Hexagonal Y2HfCu6 from first principles

Y2HfCu6 was modelled from Y2ZrCu6 (P6/mmm) by replacing Zr by Hf.

Method
r2SCAN: meta-GGA DFT (our DFT code), gave the structure
HSE06: hybrid DFT (our DFT code), at the r2SCAN geometry
PBEsol: plane-wave DFT (our DFT code), relaxed for itself

Computing times, on virtual CPUs of a shared AMD EPYC server
Method | k-points | One run
r2SCAN (our DFT code) | 5×5×9 | 43 s on 1 CPU
r2SCAN (VASP) | 5×5×9 | not given
PBEsol (our DFT code) | 5×5×9 | 24 s on 1 CPU
MN15-L (VASP) | 5×5×9 | not given
r2SCAN+D3(BJ)-ATM+SOC (our DFT code) | 5×5×9 | 66 s on 2 CPUs
HSE06 (our DFT code) | 5×5×9 | 92 s on 8 CPUs
One run is the wall time to compute the 9-atom cell from scratch, at fixed geometry with those k-points, plus any analysis of its bands, orbitals and charges, which differs between methods.

A machine-learned potential finds that this structure, once disturbed, distorts and gains at least 30 meV per atom. HSE06 tends to make a metal's bands too wide and its moments too large, so a GGA is often nearer to measurement. The density of states is a broadened average over interpolated bands, and can be 20% or more from the value at the Fermi level itself.

Structure
The crystal is hexagonal (P6/mmm). Its primitive cell in fractional coordinates:
a, b, c = 7.255, 7.255, 3.352 Å; α, β, γ = 90°, 90°, 120°
Cu 0.328 0 0.5
Cu 0.672 0 0.5
Cu 0.328 0.328 0.5
Cu 0.672 0.672 0.5
Cu 0 0.328 0.5
Cu 0 0.672 0.5
Y 0.3333 0.6667 0
Y 0.6667 0.3333 0
Hf 0 0 0

Properties
Property | Method and value
Formation energy (eV/atom) | r2SCAN gives −0.159, PBEsol gives −0.156
Volume per atom (Å³) | r2SCAN gives 16.98, PBEsol gives 16.45
Bulk modulus (GPa) | PBEsol gives 102
Density of states at E_F (states/eV per atom) | r2SCAN gives 0.66, HSE06 gives 0.59, PBEsol gives 0.69
Shear modulus (GPa) | PBEsol gives 27
Debye temperature from elasticity (K) | PBEsol gives 239

It has no band gap in r2SCAN. It has none in HSE06 either.

Stability
At 0 K, PBEsol finds no imaginary vibration at the zone centre, though the machine-learned potential PET-OMat-S finds it unstable, with imaginary vibration in a supercell of 36 atoms (down to 46i cm⁻¹).